Relaxed structures: WGeSi

Films of WGeSi with (100) faces were cut to different thicknesses. Each has the bulk's composition, and bare surfaces. Indices refer to the conventional cell of the ordered crystal (C2/m). On the tetragonal axes of the simpler crystal in which Si and Ge aren't told apart, (100) is of the type {103}. The in-plane lattice was held at the bulk's, and all atoms relaxed.

WGeSi (C2/m), relaxed in PBEsol (GPAW):
{"group": "C2/m", "cell": {"a": 8.643, "b": 3.257, "c": 12.645, "beta": 107.14}, "sites": [["Ge", "4i", 0.1217, 0, 0.456], ["Ge", "4i", 0.1254, 0, 0.7936], ["Si", "4i", 0.1245, 0.5, 0.9621], ["Si", "4i", 0.1287, 0.5, 0.2885], ["W", "4i", 0.123, 0, 0.1221], ["W", "4i", 0.1277, 0.5, 0.6281]]}

The (100) surface of WGeSi (C2/m), 4.1 Å film, relaxed in PBEsol (GPAW):
12
Lattice="12.6448 0 0 0 3.2568 0 0 0 15.119" pbc="T T F"
Ge 2.888 0 6.007
Si 9.302 1.628 6.254
Ge 7.061 0 6.475
Si 0.676 1.628 6.626
W 11.233 0 6.895
W 4.806 1.628 6.878
W 9.11 0 8.241
W 2.684 1.628 8.224
Si 0.595 0 8.493
Ge 6.855 1.628 8.643
Si 4.614 0 8.865
Ge 11.028 1.628 9.112

The (100) surface of WGeSi (C2/m), 8.3 Å film, relaxed in PBEsol (GPAW):
24
Lattice="12.6448 0 0 0 3.2568 0 0 0 19.2461" pbc="T T F"
Ge 2.918 0 6.328
Ge 7.066 0 6.386
Si 9.369 1.628 6.509
Si 0.686 1.628 6.627
W 11.379 0 6.723
W 5.003 1.628 6.666
Si 4.584 0 8.512
W 8.874 0 8.511
W 2.487 1.628 8.525
Si 0.467 0 8.607
Ge 6.737 1.628 8.568
Ge 10.974 1.628 8.678
Si 2.075 0 10.639
Ge 4.214 1.628 10.568
W 6.313 0 10.735
Si 10.603 0 10.734
W 0.055 1.628 10.722
Ge 8.451 1.628 10.678
W 3.809 0 12.523
Si 1.856 1.628 12.62
W 10.185 1.628 12.581
Si 5.819 1.628 12.737
Ge 8.122 0 12.861
Ge 12.269 0 12.918

The (100) surface of WGeSi (C2/m), 12.4 Å film, relaxed in PBEsol (GPAW):
36
Lattice="12.6448 0 0 0 3.2568 0 0 0 23.3732" pbc="T T F"
Ge 2.913 0 6.339
Ge 7.041 0 6.363
Si 9.373 1.628 6.477
Si 0.687 1.628 6.623
W 11.385 0 6.699
W 4.98 1.628 6.668
Si 4.557 0 8.528
W 8.849 0 8.505
Ge 6.712 1.628 8.537
Si 0.447 0 8.594
W 2.458 1.628 8.567
Ge 10.952 1.628 8.646
Si 2.053 0 10.642
Ge 4.186 1.628 10.619
Ge 8.438 1.628 10.608
W 6.293 0 10.677
Si 10.568 0 10.716
W 0.022 1.628 10.688
W 3.792 0 12.685
Si 1.761 1.628 12.731
Si 5.891 1.628 12.658
W 10.166 1.628 12.696
Ge 8.02 0 12.765
Ge 12.273 0 12.754
Ge 5.507 0 14.727
W 1.356 0 14.806
Ge 9.747 0 14.836
Si 3.367 1.628 14.779
Si 11.902 1.628 14.845
W 7.61 1.628 14.869
Si 3.127 0 16.75
W 11.479 0 16.705
W 5.073 1.628 16.674
Si 7.086 0 16.896
Ge 0.901 1.628 17.034
Ge 9.418 1.628 17.01
